Relaxed structures: NaBi

Films of NaBi with (110) faces were cut to different thicknesses. Each has the bulk's composition, and bare surfaces. Indices refer to the conventional cell of the ordered crystal (P4/mmm). On the cubic axes of the simpler crystal in which Na and Bi aren't told apart, (110) is of the type {100}. The in-plane lattice was held at the bulk's, and all atoms relaxed.

NaBi (P4/mmm), relaxed in PBE (GPAW):
{"group": "P4/mmm", "cell": {"a": 3.454, "c": 4.87}, "sites": [["Bi", "1a", 0, 0, 0], ["Na", "1d", 0.5, 0.5, 0.5]]}

The (110) surface of NaBi (P4/mmm), 4.9 Å film, relaxed in PBE (GPAW):
4
Lattice="4.8705 0 0 0 4.8849 0 0 0 15.4358" pbc="T T F"
Na 2.435 0 6.395
Bi 0 2.442 6.752
Bi 0 0 8.684
Na 2.435 2.442 9.04

The (110) surface of NaBi (P4/mmm), 7.3 Å film, relaxed in PBE (GPAW):
6
Lattice="4.8705 0 0 0 4.8849 0 0 0 17.8715" pbc="T T F"
Na 2.435 0 6.195
Bi 0 2.442 6.592
Bi 0 0 8.936
Na 2.435 2.442 8.936
Bi 0 2.442 11.279
Na 2.435 0 11.677

The (110) surface of NaBi (P4/mmm), 9.7 Å film, relaxed in PBE (GPAW):
8
Lattice="4.8705 0 0 0 4.8849 0 0 0 20.3073" pbc="T T F"
Na 2.435 0 6.332
Bi 0 2.442 6.716
Bi 0 0 8.757
Na 2.435 2.442 8.961
Na 2.435 0 11.346
Bi 0 2.442 11.55
Bi 0 0 13.592
Na 2.435 2.442 13.975

The (110) surface of NaBi (P4/mmm), 12.2 Å film, relaxed in PBE (GPAW):
10
Lattice="4.8705 0 0 0 4.8849 0 0 0 22.743" pbc="T T F"
Na 2.435 0 6.193
Bi 0 2.442 6.572
Bi 0 0 8.769
Na 2.435 2.442 8.907
Na 2.435 0 11.372
Bi 0 2.442 11.372
Na 2.435 2.442 13.836
Bi 0 0 13.974
Bi 0 2.442 16.171
Na 2.435 0 16.55
